Magnetic moments of La4MnFeO8 (Cmmm)

The starting structure is that of LiLa4CuO8 (Cmmm), with Li replaced by Fe, and Cu replaced by Mn.

VASP relaxed the atoms and the lattice in PBE+U, with PBE PAW potentials (O, Mn_pv, Fe_pv, La), a 520 eV cutoff, Gaussian smearing of 0.05 eV, U = 3.9 eV on Mn d, U = 5.3 eV on Fe d and 5×5×4 k-points along the computed cell's own vectors. r2SCAN was run once at that geometry, with no U, from the same starting spins. The spins are collinear and spin–orbit coupling is left out, so no moment has an orbital part. An atom's moment is the part within a sphere round it, so the atoms' moments needn't add up to the cell's. In a test, such moments on V to Ni lay typically 0.2 to 0.4 μB from measured ordered moments. In a test, a search of spin orders like the one below ended with antiparallel spins for three in four known antiferromagnets, and with parallel ones for seven in eight ferromagnets.

Computing times, on virtual CPUs of a shared Intel Xeon server
Method | k-points | Work | Runs | Total CPU time
PBE+U (VASP) | 5×5×4 | 1 cell of 14 atoms, relaxed | 9 | 5.6 h
r2SCAN (VASP) | 5×5×4 | 1 cell of 14 atoms, fixed geometry | 1 | 47 min
A total includes any relaxation, mostly from another method's geometry, and further runs for band edges, spin states, other properties or references, whose cells and meshes can differ.

A machine-learned potential finds that the relaxed structure, once disturbed, distorts and gains about 46 meV per atom or more. The PBE+U formation energy is against the pure elements, each relaxed by the same method but with no U on Mn or Fe. It includes the fitted corrections of Wang et al. (2021) that the Materials Project uses: −0.687 eV for each O, −1.668 eV for each Mn and −2.256 eV for each Fe. In a test on known compounds, such values lay typically 0.05 eV per atom from measured enthalpies, and over 0.18 in one case of ten. It doesn't show whether the crystal is stable against other compounds.

Property | Method and value
Net spin moment of the 14-atom cell | PBE+U gives 1.00 μB, r2SCAN gives 0.96 μB
Formation energy | PBE+U gives −3.135 eV/atom
Volume | PBE+U gives 14.51 Å³ per atom

In PBE+U the state given has antiparallel spins that don't cancel, and a gap at the computed k-points. Its spins started with sizes of 5 μB on Mn and 5 μB on Fe. The crystal was first relaxed from a start with parallel spins, and two other patterns of signs were then tried at that geometry. The lower lay 25 meV per atom of Fe or Mn below the first state, so it was relaxed in its turn and is the one given. The first had parallel spins, with a net moment of 8.84 μB for this cell. An order that wasn't tried may lie lower. The relaxation kept the symmetry of the atoms and their starting spins. Any distortions of under 0.02 Å were then averaged out.

The crystal is orthorhombic (Cmmm). Its 14-atom cell in fractional coordinates:
a, b, c = 6.891, 6.891, 5.751 Å; α, β, γ = 90°, 90°, 131.92°
O 0.2535 0.2535 0.2503
O 0.1839 0.8161 0
O 0.8161 0.1839 0
O 0.3155 0.6845 0.5
O 0.6845 0.3155 0.5
O 0.7465 0.7465 0.7497
O 0.7465 0.7465 0.2503
O 0.2535 0.2535 0.7497
Mn 0 0 0
Fe 0.5 0.5 0.5
La 0.8629 0.1371 0.5
La 0.1371 0.8629 0.5
La 0.3626 0.6374 0
La 0.6374 0.3626 0

Spin moments in μB, in the same order of atoms:
PBE+U: 0.00 0.03 0.03 −0.02 −0.02 0.00 0.00 0.00 4.47 −3.64 0.00 0.00 0.02 0.02
r2SCAN: −0.02 0.04 0.04 −0.04 −0.04 −0.02 −0.02 −0.02 4.32 −3.51 0.01 0.01 0.02 0.02